Crystal record: MgCd2ZnS4 (Pmmm)

The starting structure is that of MgCdS2 (P4/mmm), with half of the Mg replaced by Zn in one ordered arrangement.

Method
The geometry is from PBE (our DFT code, 420 eV cutoff) under symmetry constraints. Single-point runs followed with the hybrid HSE06 (VASP). Values from the machine-learned potential SevenNet-0 and r2SCAN (our DFT code) follow a separate relaxation.

Computing times, on virtual CPUs of a shared Intel Xeon (Granite Rapids) server
Method | k-points | One run
PBE (our DFT code) | 7×5×4 | 35 s on 1 CPU
r2SCAN (our DFT code) | 7×5×4 | 56 s on 1 CPU
HSE06 (VASP) | 4×3×2 | not given
SevenNet-0 | n/a | under 1 s on 1 CPU
One run is the wall time to compute the 8-atom cell from scratch, at fixed geometry with those k-points, plus any analysis of its bands, orbitals and charges, which differs between methods.

A machine-learned potential finds that this structure, once disturbed, distorts and gains at least 29 meV per atom. The HSE06 k-mesh misses a band edge, which was reached by a step of 0.08 eV along the PBE bands. The formation energy's elemental references include the S8 molecule.

Structure
The crystal is orthorhombic (Pmmm). Its primitive cell in extended XYZ format, in Å:
8
Lattice="3.7881 0 0 0 5.3556 0 0 0 7.5687" pbc="T T T"
Mg 1.894 2.678 0
S 0 2.678 5.625
S 1.894 0 0
S 0 2.678 1.944
S 1.894 0 3.784
Zn 1.894 2.678 3.784
Cd 0 0 5.663
Cd 0 0 1.906

Mg has 6 S at 2.68 to 2.71 Å; Zn has 6 S at 2.64 to 2.68 Å; Cd has 6 S at 2.67 to 2.69 Å.

Properties
Band gap (eV): PBE gives 0.26, HSE06 gives 1.26, r2SCAN gives 0.75
Formation energy (eV/atom): PBE gives −0.706, SevenNet-0 gives −0.700, r2SCAN gives −0.923
Volume per atom (Å³): PBE gives 19.19, SevenNet-0 gives 19.23, r2SCAN gives 18.80
Harmonic-mean electron mass (m_e): r2SCAN gives 0.232
Highest TO phonon at Γ (cm⁻¹): PBE gives 282, SevenNet-0 gives 291

Stability
At 0 K, PBE finds it unstable, with imaginary vibration at the zone centre (down to 89i cm⁻¹).